Relaxed structures: Rb2PtH6

One point defect at a time was put into Rb2PtH6: Rb vacancy; Pt vacancy. The perfect cell has 36 atoms. Its lattice was held, and the atoms relaxed.

Rb2PtH6 (Fm-3m), relaxed in PBEsol (VASP):
{"group": "Fm-3m", "cell": {"a": 8.425}, "sites": [["H", "24e", 0, 0, 0.1953], ["Pt", "4a", 0, 0, 0], ["Rb", "8c", 0.25, 0.25, 0.25]]}

Rb2PtH6 (Fm-3m), relaxed in mBEEF (VASP):
{"group": "Fm-3m", "cell": {"a": 8.592}, "sites": [["H", "24e", 0, 0, 0.1899], ["Pt", "4a", 0, 0, 0], ["Rb", "8c", 0.25, 0.25, 0.25]]}

A neutral Rb vacancy in Rb2PtH6 (Fm-3m), 36-atom cell, spin-polarized, relaxed in PBEsol (VASP):
{"group": "P-43m", "cell": {"a": 8.425}, "sites": [["H", "12i", 0.0452, 0.2513, 0.7487], ["H", "12i", 0.2425, 0.2425, 0.5651], ["Pt", "4e", 0.2409, 0.2409, 0.7591], ["Rb", "1a", 0, 0, 0], ["Rb", "3c", 0, 0.5, 0.5], ["Rb", "3d", 0, 0, 0.5]]}

A neutral Rb vacancy in Rb2PtH6 (Fm-3m), 36-atom cell, spin-polarized, relaxed in mBEEF (VASP):
{"group": "P-43m", "cell": {"a": 8.592}, "sites": [["H", "12i", 0.0512, 0.2509, 0.7491], ["H", "12i", 0.2426, 0.2426, 0.5698], ["Pt", "4e", 0.2416, 0.2416, 0.7584], ["Rb", "1a", 0, 0, 0], ["Rb", "3c", 0, 0.5, 0.5], ["Rb", "3d", 0, 0, 0.5]]}

A neutral Pt vacancy in Rb2PtH6 (Fm-3m), 36-atom cell, relaxed in PBEsol (VASP) (doubtful: the result may have an error that comes from the set-up or the analysis):
35
Lattice="0 -8.4249 0 -8.4249 0 0 0 0 -8.4249" pbc="T T T"
H -8.184 -6.78 -8.398
H -4.125 -5.849 -8.341
H -5.775 -4.202 -8.321
Pt -4.132 -4.202 -8.321
H -2.487 -4.201 -8.321
H -4.136 -2.556 -8.301
H -1.258 -0.549 -8.267
H -1.962 -0.143 -8.333
H 0 -1.646 -8.162
H -4.131 -4.228 -6.675
Rb -6.26 -6.266 -6.28
Rb -1.922 -6.327 -6.328
Rb -6.304 -2.153 -6.239
Rb -2.03 -2.201 -6.208
H -8.344 -4.218 -5.752
H -4.136 -0.017 -5.766
H -5.788 -8.401 -4.114
Pt -4.139 -8.422 -4.117
H -4.111 -6.775 -4.141
H -8.323 -5.864 -4.112
Pt -8.343 -4.218 -4.109
H -6.697 -4.191 -4.108
H -1.563 -4.246 -4.11
H -8.364 -2.571 -4.102
H -4.164 -1.644 -4.089
H -2.491 -0.015 -4.113
H -4.135 -8.404 -2.469
H -8.343 -4.218 -2.464
Rb -1.975 -6.268 -1.962
Rb -6.231 -6.22 -2.006
Rb -1.985 -2.151 -1.953
H -8.353 -8.268 -1.937
Rb -6.351 -2.092 -1.899
H -4.133 -4.175 -1.541
H -8.29 -7.866 -1.229
